Computed properties of TiNb2Mn3 (P4/mmm)

The starting structure is a calculated one from the Alexandria database (agm003435921).

PBEsol: plane-wave DFT (our DFT code), gave the structure
PET-OMat-S: machine-learned potential, relaxed for itself
mBEEF: meta-GGA DFT (VASP), at the PBEsol geometry
r2SCAN: meta-GGA DFT (VASP), at the PBEsol geometry

Computing times, on virtual CPUs of a shared AMD EPYC server
Method | k-points | One run
PBEsol (our DFT code) | 11×11×4 | 36 s on 1 CPU
mBEEF (VASP) | 11×11×4 | not given
r2SCAN (VASP) | 11×11×4 | not given
PET-OMat-S | n/a | under 1 s on 1 CPU
PBEsol+DMFT (w2dynamics) | 12×12×4 | not given
One run is the wall time to compute the 6-atom cell from scratch, at fixed geometry with those k-points, plus any analysis of its bands, orbitals and charges, which differs between methods. DMFT's k-points and times are for primitive cells, which can have fewer atoms, and one run covers its bands and all the iterations of its loop.

The formation energy's elemental references include antiferromagnetic fcc Mn. mBEEF is a meta-GGA that was fitted to molecules, solids and adsorption together. The density of states is a broadened average over interpolated bands, and can be 20% or more from the value at the Fermi level itself. The spins were started parallel, and another order may lie lower.

The crystal is tetragonal (P4/mmm). Its primitive cell in extended XYZ format, in Å:
6
Lattice="3.0026 0 0 0 3.0026 0 0 0 8.9778" pbc="T T T"
Ti 0 0 0
Mn 1.501 1.501 4.489
Mn 1.501 1.501 1.479
Mn 1.501 1.501 7.499
Nb 0 0 2.958
Nb 0 0 6.02

Property | Method and value
Formation energy (eV/atom) | PBEsol gives −0.217, PET-OMat-S gives −0.206
Spin moment per atom (μB) | PBEsol gives 0.04, mBEEF gives 0.00, r2SCAN gives 0.07
Volume per atom (Å³) | PBEsol gives 13.49, PET-OMat-S gives 14.07
Bulk modulus (GPa) | PBEsol gives 222, PET-OMat-S gives 191
Density of states at E_F (states/eV per atom) | PBEsol gives 0.70, mBEEF gives 0.47, r2SCAN gives 0.51
Shear modulus (GPa) | PBEsol gives 88, PET-OMat-S gives 79
Debye temperature from elasticity (K) | PBEsol gives 460, PET-OMat-S gives 438

It has no band gap in PBEsol, and the states at the Fermi level are mainly Mn d. The hybrid HSE06 in our DFT code has no result, as its electronic state failed the program's own checks. Dynamical mean-field theory (PBEsol+DMFT in w2dynamics; U = 6 eV and J = 0.76 eV on Mn d; U = 3 eV and J = 0.48 eV on Nb d; U = 3.7 eV and J = 0.57 eV on Ti d) describes the paramagnet at 600 K. Such results depend on U and J. The paramagnet is a Fermi liquid. It has a mass enhancement of 1.3 and no large unscreened d moment.

At 0 K, PBEsol finds no imaginary vibration at the zone centre.